Relaxed structures: In5GaF8

One point defect at a time was put into In5GaF8: In vacancy (8-fold site); Ga-on-In antisite (8-fold site). The perfect cell has 28 atoms. Its lattice was held, and the atoms relaxed.

In5GaF8 (I-4), relaxed in r2SCAN:
{"group": "I-4", "cell": {"a": 7.321, "c": 10.394}, "sites": [["F", "8g", 0.014, 0.3103, 0.1556], ["F", "8g", 0.0724, 0.3133, 0.8468], ["Ga", "2d", 0, 0.5, 0.75], ["In", "2a", 0, 0, 0], ["In", "8g", 0.0163, 0.2429, 0.3771]]}

In5GaF8 (I-4), relaxed in PBEsol:
{"group": "I-4", "cell": {"a": 7.269, "c": 10.309}, "sites": [["F", "8g", 0.0172, 0.3069, 0.1538], ["F", "8g", 0.0846, 0.3161, 0.848], ["Ga", "2d", 0, 0.5, 0.75], ["In", "2a", 0, 0, 0], ["In", "8g", 0.0187, 0.2398, 0.3783]]}

A neutral In vacancy (8-fold site) in In5GaF8 (I-4), 28-atom cell, relaxed in r2SCAN:
{"group": "P-4", "cell": {"a": 7.321, "c": 10.394}, "sites": [["F", "4h", 0.0058, 0.3179, 0.1115], ["F", "4h", 0.1046, 0.3298, 0.8014], ["F", "4h", 0.1699, 0.5964, 0.6022], ["F", "4h", 0.2045, 0.5052, 0.2955], ["Ga", "2g", 0, 0.5, 0.7045], ["In", "1d", 0.5, 0.5, 0.5], ["In", "4h", 0.0068, 0.7563, 0.3389], ["In", "4h", 0.2429, 0.5114, 0.0829]]}

A neutral In vacancy (8-fold site) in In5GaF8 (I-4), 28-atom cell, relaxed in PBEsol:
{"group": "P-4", "cell": {"a": 7.269, "c": 10.309}, "sites": [["F", "4h", 0.0091, 0.315, 0.113], ["F", "4h", 0.1138, 0.333, 0.7992], ["F", "4h", 0.165, 0.6075, 0.597], ["F", "4h", 0.2096, 0.5048, 0.3004], ["Ga", "2g", 0, 0.5, 0.7016], ["In", "1d", 0.5, 0.5, 0.5], ["In", "4h", 0.0061, 0.7588, 0.343], ["In", "4h", 0.2443, 0.5164, 0.0848]]}

A neutral Ga-on-In antisite (8-fold site) in In5GaF8 (I-4), 28-atom cell, relaxed in r2SCAN:
{"group": "P-4", "cell": {"a": 7.321, "c": 10.394}, "sites": [["F", "4h", 0.0159, 0.3072, 0.1544], ["F", "4h", 0.0558, 0.3079, 0.8552], ["F", "4h", 0.1887, 0.516, 0.3437], ["F", "4h", 0.1912, 0.5583, 0.661], ["Ga", "1a", 0, 0, 0], ["Ga", "2g", 0, 0.5, 0.758], ["In", "1d", 0.5, 0.5, 0.5], ["In", "4h", 0.02, 0.2429, 0.3759], ["In", "4h", 0.2554, 0.5183, 0.1219]]}

A neutral Ga-on-In antisite (8-fold site) in In5GaF8 (I-4), 28-atom cell, relaxed in PBEsol:
{"group": "P-4", "cell": {"a": 7.269, "c": 10.309}, "sites": [["F", "4h", 0.0184, 0.3029, 0.1514], ["F", "4h", 0.0727, 0.3107, 0.8546], ["F", "4h", 0.1879, 0.5752, 0.6585], ["F", "4h", 0.1919, 0.5187, 0.3447], ["Ga", "1a", 0, 0, 0], ["Ga", "2g", 0, 0.5, 0.7567], ["In", "1d", 0.5, 0.5, 0.5], ["In", "4h", 0.0222, 0.2397, 0.3763], ["In", "4h", 0.2583, 0.5202, 0.1204]]}
